Relaxed structures: RbSO4F

In RbSO4F, every S atom was replaced by Se or Te. Each began in the structure of RbSO4F, and the atoms and the lattice relaxed within its symmetry.

RbSO4F (P-1), relaxed in PBEsol (VASP):
{"group": "P-1", "cell": {"a": 5.479, "b": 5.66, "c": 7.587, "alpha": 101.02, "beta": 106.5, "gamma": 94.53}, "sites": [["F", "2i", 0.2048, 0.8442, 0.5304], ["O", "2i", 0.1738, 0.171, 0.8655], ["O", "2i", 0.3253, 0.3748, 0.6527], ["O", "2i", 0.3593, 0.7163, 0.0756], ["O", "2i", 0.4417, 0.9607, 0.6844], ["Rb", "2i", 0.11, 0.3405, 0.2422], ["S", "2i", 0.3825, 0.2258, 0.7914]]}

RbSeO4F (P-1), held on the lattice of RbSO4F, relaxed in PBEsol (VASP):
{"group": "P-1", "cell": {"a": 5.479, "b": 5.66, "c": 7.587, "alpha": 101.02, "beta": 106.5, "gamma": 94.52}, "sites": [["F", "2i", 0.2144, 0.8568, 0.5038], ["O", "2i", 0.0987, 0.1901, 0.8494], ["O", "2i", 0.3485, 0.4055, 0.6419], ["O", "2i", 0.3637, 0.7186, 0.0319], ["O", "2i", 0.4193, 0.9333, 0.6829], ["Rb", "2i", 0.1149, 0.3317, 0.2466], ["Se", "2i", 0.3658, 0.2384, 0.7971]]}
